Relaxed structures: GePb3C3Sn

Biaxial strain was applied to GePb3C3Sn in the (100) plane. Positive strain is tensile. Indices refer to the conventional cell of the ordered crystal (Pm). The atoms and the rest of the lattice relaxed, so that the only stress is the imposed one.

GePb3C3Sn (Pm), relaxed in PBEsol (GPAW):
{"group": "Pm", "cell": {"a": 6.811, "b": 3.768, "c": 6.844, "beta": 109.39}, "sites": [["C", "1a", 0.5125, 0, 0.5014], ["C", "1b", 0.5027, 0.5, 0.0023], ["C", "1b", 0.9877, 0.5, 0.5033], ["Ge", "1a", 0.0043, 0, 0.9833], ["Pb", "1a", 0.4051, 0, 0.1414], ["Pb", "1b", 0.3774, 0.5, 0.6277], ["Pb", "1b", 0.8526, 0.5, 0.1502], ["Sn", "1a", 0.8576, 0, 0.5904]]}

GePb3C3Sn (Pm), -2% biaxial strain in the (100) plane, relaxed in PBEsol (GPAW):
{"group": "Pm", "cell": {"a": 6.707, "b": 3.693, "c": 6.869, "beta": 108.5}, "sites": [["C", "1a", 0.5052, 0, 0.5141], ["C", "1b", 0.0009, 0.5, 0.5045], ["C", "1b", 0.5014, 0.5, 0.9853], ["Ge", "1a", 0.984, 0, 0.013], ["Pb", "1a", 0.1444, 0, 0.4074], ["Pb", "1b", 0.1463, 0.5, 0.8485], ["Pb", "1b", 0.6275, 0.5, 0.3729], ["Sn", "1a", 0.5901, 0, 0.8544]]}

GePb3C3Sn (Pm), -1% biaxial strain in the (100) plane, relaxed in PBEsol (GPAW):
{"group": "Pm", "cell": {"a": 6.775, "b": 3.731, "c": 6.839, "beta": 109.01}, "sites": [["C", "1a", 0.503, 0, 0.5133], ["C", "1b", 0.0014, 0.5, 0.5034], ["C", "1b", 0.5028, 0.5, 0.9868], ["Ge", "1a", 0.984, 0, 0.0082], ["Pb", "1a", 0.1424, 0, 0.4059], ["Pb", "1b", 0.1485, 0.5, 0.8505], ["Pb", "1b", 0.6274, 0.5, 0.3755], ["Sn", "1a", 0.5905, 0, 0.8563]]}

GePb3C3Sn (Pm), +1% biaxial strain in the (100) plane, relaxed in PBEsol (GPAW):
{"group": "Pm", "cell": {"a": 6.784, "b": 3.806, "c": 6.912, "beta": 109.75}, "sites": [["C", "1a", 0.5116, 0, 0.5], ["C", "1b", 0.5022, 0.5, 0.0032], ["C", "1b", 0.9884, 0.5, 0.5038], ["Ge", "1a", 0.0005, 0, 0.9825], ["Pb", "1a", 0.4046, 0, 0.1404], ["Pb", "1b", 0.3792, 0.5, 0.628], ["Pb", "1b", 0.8548, 0.5, 0.1518], ["Sn", "1a", 0.8587, 0, 0.5903]]}

GePb3C3Sn (Pm), +2% biaxial strain in the (100) plane, relaxed in PBEsol (GPAW):
{"group": "Pm", "cell": {"a": 6.756, "b": 3.844, "c": 6.98, "beta": 110.07}, "sites": [["C", "1a", 0.5107, 0, 0.4986], ["C", "1b", 0.5015, 0.5, 0.0041], ["C", "1b", 0.9892, 0.5, 0.5042], ["Ge", "1a", 0.9968, 0, 0.9816], ["Pb", "1a", 0.4041, 0, 0.1397], ["Pb", "1b", 0.381, 0.5, 0.6282], ["Pb", "1b", 0.8568, 0.5, 0.1535], ["Sn", "1a", 0.8599, 0, 0.5901]]}

GePb3C3Sn (Pm), +2% biaxial strain in the (100) plane, other dimensions held, relaxed in PBEsol (GPAW):
{"group": "Pm", "cell": {"a": 6.826, "b": 3.844, "c": 6.98, "beta": 109.75}, "sites": [["C", "1a", 0.512, 0, 0.4993], ["C", "1b", 0.5028, 0.5, 0.0045], ["C", "1b", 0.9872, 0.5, 0.5031], ["Ge", "1a", 0.9997, 0, 0.9825], ["Pb", "1a", 0.4047, 0, 0.1404], ["Pb", "1b", 0.38, 0.5, 0.6278], ["Pb", "1b", 0.8549, 0.5, 0.1522], ["Sn", "1a", 0.8587, 0, 0.5902]]}
